Crystal record: BiSb7O4S8 (I4mm)

BiSb7O4S8 was modelled from Bi2OS2 (P4/nmm) by replacing 87.5% of the Bi by Sb in an ordered pattern.

VASP relaxed the cell in r2SCAN+D3(BJ), with PBE PAW potentials (O, S, Sb, Bi_d), a 520 eV cutoff, Gaussian smearing of 0.02 eV. That geometry also served for the hybrid HSE06+D3(BJ) (VASP).

Computing times, on virtual CPUs of a shared Intel Xeon server
Method | k-points | One run
r2SCAN+D3(BJ) (VASP) | 4×4×4 | 4.3 min on 2 CPUs
HSE06+D3(BJ) (VASP) | 2×2×2 | 3.6 min on 12 CPUs
One run is the wall time to compute the 20-atom cell from scratch, at fixed geometry with those k-points, plus any analysis of its bands, orbitals and charges, which differs between methods.

Spin-orbit coupling is left out of the properties listed below, though the crystal holds Bi and Sb. The formation energy's elemental references include the S8 molecule. Optical values are for the mean permittivity over polarisations, from direct transitions, broadened by 0.1 eV or more, and lack excitons, local fields and phonons. They have a k-mesh of their own (6×6×6), which can leave them a few per cent off. For HSE06+D3(BJ) they come from the transitions of r2SCAN+D3(BJ), all moved by the difference between the direct gaps, which can jump by a few tenths of an eV where that gap changes its k-point or its bands. The onset of absorption is not the band gap. In tests on known crystals, it was typically 23% too low in PBEsol and 8% too low in r2SCAN, but 9% too high with the hybrid HSE06.

The crystal is tetragonal (I4mm). Its primitive cell in extended XYZ format, in Å:
20
Lattice="-3.8452 3.8452 0 -3.8452 -3.8452 0 3.8452 0 13.4667" pbc="T T T"
O -3.845 3.799 0.024
O -3.845 0.046 0.024
O -5.722 1.923 0.024
O -1.969 1.923 0.024
S -5.768 0 5.189
S -1.923 0 5.189
S 0 1.923 8.291
S 0 -1.923 8.44
S 1.923 0 10.909
S -1.923 0 10.909
S -3.845 -1.923 2.511
S -3.845 1.923 2.573
Sb -5.768 0 1.201
Sb -1.923 0 1.201
Sb 0 1.923 12.351
Sb 1.923 0 8.485
Sb -1.923 0 8.485
Sb -3.845 -1.923 4.907
Sb -3.845 1.923 4.947
Bi 0 -1.923 12.05

Property | Method and value
Band gap (eV) | r2SCAN+D3(BJ) gives 0.21, HSE06+D3(BJ) gives 0.52
Formation energy (eV/atom) | r2SCAN+D3(BJ) gives −0.710
Volume per atom (Å³) | r2SCAN+D3(BJ) gives 19.91
Onset of strong absorption (10 per μm), in eV | r2SCAN+D3(BJ) gives 0.82, HSE06+D3(BJ) gives 1.03

The r2SCAN+D3(BJ) gap is so narrow that the bands may be crossed or inverted. With 5×5×5 k-points in place of 4×4×4, r2SCAN+D3(BJ) gives a band gap of 0.16 eV.

Its r2SCAN+D3(BJ) energy of mixing from Bi2OS2 and Sb2OS2 in the P4/nmm structure is −12 meV/atom.